Crystal record: Co2Ni2As3P (Pmm2)

Co2Ni2As3P was derived from CoNiAs2 (Pmma; itself made from NiAs by substitution) by replacing 25% of the As by P in an ordered pattern.

How was it computed?
We optimised the atoms and lattice with plane-wave PBEsol in GPAW, keeping the symmetry. We then ran LAK (VASP) on the result. For comparison we relaxed it with the machine-learned potential PET-OMat-S and PBE (VASP).

Computing times, on virtual CPUs of a shared server
Method | k-points | One run
PBEsol (GPAW) | 7×10×6 | 2.4 min on 8 CPUs
PBE (VASP) | 7×10×6 | not given
LAK (VASP) | 7×10×6 | not given
PET-OMat-S | n/a | under 1 s on 1 CPU
One run is the wall time to compute the 8-atom cell from scratch, at fixed geometry with those k-points, plus any analysis of its bands, orbitals and charges, which differs between methods.

A machine-learned potential finds that this structure, once disturbed, distorts and gains at least 11 meV per atom. The density of states is a broadened average over interpolated bands, and can be 20% or more from the value at the Fermi level itself. The properties listed below are for a state with no moment on Co or Ni. The formation energy's elemental references include orthorhombic P.

Where are the atoms?
The crystal is orthorhombic (Pmm2). Its primitive cell in fractional coordinates:
a, b, c = 4.929, 3.525, 6.074 Å; α, β, γ = 90°, 90°, 90°
Co 0.9966 0.5 0.4889
Co 0.5034 0.5 0.4889
Ni 0.9937 0 0.0101
Ni 0.5063 0 0.0101
P 0.75 0.5 0.1729
As 0.25 0.5 0.8287
As 0.75 0 0.6612
As 0.25 0 0.3392

What is known of its stability?
At 0 K, local-orbital LDA in the program CP2K finds it unstable, with imaginary vibration at the zone centre (down to 56i cm⁻¹).

What does the calculation predict?
Formation energy (eV/atom): PBEsol gives −0.361, PET-OMat-S gives −0.306, PBE gives −0.306
Volume per atom (Å³): PBEsol gives 13.19, PET-OMat-S gives 13.60, PBE gives 13.68
Density of states within 0.4 eV of E_F (states/eV per atom): PBEsol gives 0.61, LAK gives 0.53, PBE gives 0.65

It has no band gap in PBEsol, and the states at the Fermi level are mainly Co d and Ni d.